Crystal record: Na6MnSi3P (P63mc)

The starting structure is that of Na6WP4 (P63mc), with W replaced by Mn, and the P on one of its sites replaced by Si.

VASP relaxed the atoms and the lattice in PBE, with PBE PAW potentials (Na_pv, Si, P, Mn_pv), a 520 eV cutoff, Gaussian smearing of 0.1 eV and 3×3×4 k-points along the computed cell's own vectors. The spins are collinear and spin–orbit coupling is left out, so no moment has an orbital part. An atom's moment is the part within a sphere round it, so the atoms' moments needn't add up to the cell's. In a test, such moments on V to Ni lay typically 0.2 to 0.4 μB from measured ordered moments. In a test, a search of spin orders like the one below ended with antiparallel spins for three in four known antiferromagnets, and with parallel ones for seven in eight ferromagnets.

Computing times, on virtual CPUs of a shared server
Method | k-points | Work | Runs | Total CPU time
PBE (VASP) | 3×3×4 | 1 cell of 22 atoms, relaxed | 6 | 2.7 h
A total includes any relaxation, mostly from another method's geometry, and further runs for band edges, spin states, other properties or references, whose cells and meshes can differ.

The PBE formation energy is against the pure elements, each relaxed by the same method, and has no fitted corrections. In a test on known compounds, such values lay typically 0.05 eV per atom from measured enthalpies, and over 0.18 in one case of ten.

The crystal is hexagonal (P63mc). Its 22-atom cell in fractional coordinates:
a, b, c = 9.382, 9.382, 7.048 Å; α, β, γ = 90°, 90°, 120°
Na 0.2883 0.1441 0.8046
Na 0.1441 0.2883 0.3046
Na 0.4695 0.939 0.593
Na 0.5305 0.4695 0.093
Na 0.939 0.4695 0.093
Na 0.061 0.5305 0.593
Na 0.4695 0.5305 0.593
Na 0.5305 0.061 0.093
Na 0.8559 0.7117 0.8046
Na 0.8559 0.1441 0.8046
Na 0.7117 0.8559 0.3046
Na 0.1441 0.8559 0.3046
Si 0.5951 0.7976 0.8955
Si 0.2024 0.7976 0.8955
Si 0.2024 0.4049 0.8955
Si 0.7976 0.5951 0.3955
Si 0.4049 0.2024 0.3955
Si 0.7976 0.2024 0.3955
P 0.6667 0.3333 0.8021
P 0.3333 0.6667 0.3021
Mn 0.3333 0.6667 0.9932
Mn 0.6667 0.3333 0.4932

Spin moments in μB, in the same order of atoms:
PBE: 0.00 0.00 0.00 0.00 0.00 0.00 0.00 0.00 0.00 0.00 0.00 0.00 −0.08 −0.08 −0.08 0.08 0.08 0.08 0.02 −0.02 1.06 −1.06

Net spin moment of the 22-atom cell: PBE gives 0.00 μB
Formation energy: PBE gives 0.091 eV/atom
Volume: PBE gives 24.42 Å³ per atom

In PBE the state given has antiparallel spins that cancel, and no gap or one of under 0.1 eV. Its spins started with sizes of 4 μB on Mn. The crystal was first relaxed from a start with parallel spins, and one other pattern of signs was then tried at that geometry. That lay 14 meV per atom of Mn below the first state, so it was relaxed in its turn and is the one given. The first had parallel spins, with a net moment of 0.88 μB for this cell. An order that wasn't tried may lie lower. The relaxation kept the symmetry of the atoms and their starting spins. Any distortions of under 0.02 Å were then averaged out.

As the formation energy is positive, the crystal is unstable against its elements in this method.